Crystal record: In5AlAs6 (Immm)

This crystal was built from In5AlSb6 (Immm; itself made from InSb by substitution) by replacing Sb by As.

VASP relaxed the cell in PBE, with PBE PAW potentials (Al, As, In_d), a 450 eV cutoff, Gaussian smearing of 0.1 eV. A copy was also relaxed with the machine-learned potential PET-OMat-S.

Computing times, on virtual CPUs of a shared server
Method | k-points | One run
PBE (VASP) | 7×7×7 | 4 min on 6 CPUs
TPSS (VASP) | 7×7×7 | 13 min on 8 CPUs
PET-OMat-S | n/a | under 1 s on 1 CPU
One run is the wall time to compute the 12-atom cell from scratch, at fixed geometry with those k-points, plus any analysis of its bands, orbitals and charges, which differs between methods.

The cell's proportions changed by 38% as it relaxed. A machine-learned potential finds that this structure, once disturbed, distorts and gains at least 72 meV per atom. The density of states is a broadened average over interpolated bands, and can be 20% or more from the value at the Fermi level itself.

The crystal is orthorhombic (Immm). Its primitive cell in fractional coordinates:
a, b, c = 4.077, 8.19, 9.935 Å; α, β, γ = 114.34°, 101.84°, 90°
Al 0 0 0
In 0.3307 0.3307 0.6614
In 0.3116 0.8116 0.6231
In 0.6693 0.6693 0.3386
In 0 0.5 0
In 0.6884 0.1884 0.3769
As 0.114 0.8962 0.228
As 0.114 0.3318 0.228
As 0.5 0.2195 0
As 0.886 0.1038 0.772
As 0.5 0.7805 0
As 0.886 0.6682 0.772

At 0 K, PET-OMat-S finds it unstable, with imaginary vibration at the zone centre (down to 92i cm⁻¹). In PBE it is unstable against its elements.

Property | PBE | PET-OMat-S
Formation energy (eV/atom) | 0.089 | 0.088
Volume per atom (Å³) | 24.54 | 24.49
Density of states within 0.4 eV of E_F (states/eV per atom) | 0.42 | n/a

It has no band gap in PBE, and the states at the Fermi level are mainly As p and In p.